Trigonal AgCu2Ti2 from first principles

AgCu2Ti2 was derived from AgCu2Al2 (R3m; itself made from Cu by substitution) by replacing Al by Ti.

We optimised the atoms and lattice with plane-wave PBE in VASP, keeping the symmetry. For comparison we relaxed it with the machine-learned potential PET-OMat-S.

Computing times, on virtual CPUs of a shared server
Method | k-points | One run
PBE (VASP) | 15×15×15 | 3.2 min on 4 CPUs
PET-OMat-S | n/a | 1.7 s on 1 CPU
One run is the wall time to compute the 5-atom cell from scratch, at fixed geometry with those k-points, plus any analysis of its bands, orbitals and charges, which differs between methods.

A machine-learned potential finds that this structure, once disturbed, distorts and gains at least 87 meV per atom. The plasma energy is the unscreened one, from the bands' slopes on the Fermi surface, which was sampled on a fine grid of its own, and not on the k-mesh. It is not the plasmon's energy, which is shifted by transitions between bands. Among metals that have been measured, Drude fits to optical data mostly come within 10% of such values for simple and noble metals. They are up to about 40% lower for transition metals and their compounds, and lower still for strongly correlated ones. The mean over directions is a root mean square. The product ρλ of resistivity and mean free path follows from the Fermi surface alone, which was sampled on a fine grid of its own, and not on the k-mesh. It assumes one mean free path λ for all electrons, and gives neither ρ nor λ by itself. The smaller it is, the less resistivity a thin film's or wire's surfaces add. As a guide to real films it is rough: among metals that have been measured, fits to resistivity against thickness match it for some, and are larger for most, at times tenfold. The mean over directions is a harmonic one, and can be far from the value in any one direction: here the values in the basal plane and along c differ by a factor of up to 1.6.

The crystal is trigonal (R3m). Its primitive cell in POSCAR format:
AgCu2Ti2
1.0
-2.7908 0 0
1.3954 -2.4169 0
1.3954 0.8056 11.357
Ti Cu Ag
2 2 1
Direct
0.1997 0.5998 0.7995
0.7935 0.3968 0.1903
0.9967 0.9983 0.995
0.4053 0.2027 0.608
0.6048 0.8024 0.4072

Formation energy (eV/atom): PBE gives 0.111, PET-OMat-S gives 0.099
Volume per atom (Å³): PBE gives 15.32, PET-OMat-S gives 15.23
Drude plasma energy (mean over directions), in eV: PBE gives 4.40
Resistivity times mean free path, ρλ (mean over directions), in 10⁻¹⁶ Ω m²: PBE gives 9.20

It has no band gap in PBE, and the states at the Fermi level are mainly Ti d.

At 0 K, PET-OMat-S finds almost no stiffness against one strain. In PBE it is unstable against its elements.